Relaxed structures: Ti2V5W5

One point defect at a time was put into Ti2V5W5: Ti vacancy (14-fold site); W-on-Ti antisite (14-fold site). The perfect cell has 36 atoms. Its lattice was held, and the atoms relaxed.

A neutral Ti vacancy (14-fold site) in Ti2V5W5 (P3m1), 36-atom cell, relaxed in r2SCAN:
{"group": "P31m", "cell": {"a": 7.56, "c": 10.795}, "sites": [["Ti", "1a", 0, 0, 0.4976], ["Ti", "2b", "1/3", "2/3", 0.498], ["Ti", "2b", "1/3", "2/3", 0.999], ["V", "1a", 0, 0, 0.24], ["V", "1a", 0, 0, 0.7545], ["V", "2b", "1/3", "2/3", 0.246], ["V", "2b", "1/3", "2/3", 0.7492], ["V", "3c", 0, 0.3311, 0.661], ["V", "3c", 0, 0.3326, 0.408], ["V", "3c", 0, 0.6788, 0.0842], ["W", "3c", 0, 0.3199, 0.9148], ["W", "3c", 0, 0.3366, 0.1642], ["W", "3c", 0, 0.6615, 0.8303], ["W", "3c", 0, 0.6675, 0.5828], ["W", "3c", 0, 0.6689, 0.3313]]}

A neutral Ti vacancy (14-fold site) in Ti2V5W5 (P3m1), 36-atom cell, relaxed in PBEsol:
{"group": "P31m", "cell": {"a": 7.52, "c": 10.689}, "sites": [["Ti", "1a", 0, 0, 0.4977], ["Ti", "2b", "1/3", "2/3", 0.498], ["Ti", "2b", "1/3", "2/3", 0.9989], ["V", "1a", 0, 0, 0.2403], ["V", "1a", 0, 0, 0.7544], ["V", "2b", "1/3", "2/3", 0.2458], ["V", "2b", "1/3", "2/3", 0.7491], ["V", "3c", 0, 0.3315, 0.6616], ["V", "3c", 0, 0.3323, 0.4088], ["V", "3c", 0, 0.6774, 0.0835], ["W", "3c", 0, 0.321, 0.9151], ["W", "3c", 0, 0.3363, 0.1645], ["W", "3c", 0, 0.662, 0.8302], ["W", "3c", 0, 0.6678, 0.5824], ["W", "3c", 0, 0.6686, 0.3309]]}

A neutral W-on-Ti antisite (14-fold site) in Ti2V5W5 (P3m1), 36-atom cell, relaxed in r2SCAN:
{"group": "P31m", "cell": {"a": 7.56, "c": 10.795}, "sites": [["Ti", "1a", 0, 0, 0.498], ["Ti", "2b", "1/3", "2/3", 0.0004], ["Ti", "2b", "1/3", "2/3", 0.498], ["V", "1a", 0, 0, 0.2463], ["V", "1a", 0, 0, 0.7486], ["V", "2b", "1/3", "2/3", 0.2482], ["V", "2b", "1/3", "2/3", 0.7462], ["V", "3c", 0, 0.3328, 0.6599], ["V", "3c", 0, 0.3334, 0.4086], ["V", "3c", 0, 0.6697, 0.0856], ["W", "1a", 0, 0, 0.9999], ["W", "3c", 0, 0.3316, 0.912], ["W", "3c", 0, 0.3359, 0.1649], ["W", "3c", 0, 0.6648, 0.83], ["W", "3c", 0, 0.6665, 0.5825], ["W", "3c", 0, 0.6677, 0.3326]]}

A neutral W-on-Ti antisite (14-fold site) in Ti2V5W5 (P3m1), 36-atom cell, relaxed in PBEsol:
{"group": "P31m", "cell": {"a": 7.52, "c": 10.689}, "sites": [["Ti", "1a", 0, 0, 0.4979], ["Ti", "2b", "1/3", "2/3", 0.0001], ["Ti", "2b", "1/3", "2/3", 0.498], ["V", "1a", 0, 0, 0.2466], ["V", "1a", 0, 0, 0.748], ["V", "2b", "1/3", "2/3", 0.2483], ["V", "2b", "1/3", "2/3", 0.7459], ["V", "3c", 0, 0.3329, 0.6603], ["V", "3c", 0, 0.3332, 0.4097], ["V", "3c", 0, 0.669, 0.0852], ["W", "1a", 0, 0, 0.9998], ["W", "3c", 0, 0.3321, 0.9122], ["W", "3c", 0, 0.3355, 0.1653], ["W", "3c", 0, 0.6652, 0.8297], ["W", "3c", 0, 0.6668, 0.5819], ["W", "3c", 0, 0.6674, 0.3322]]}
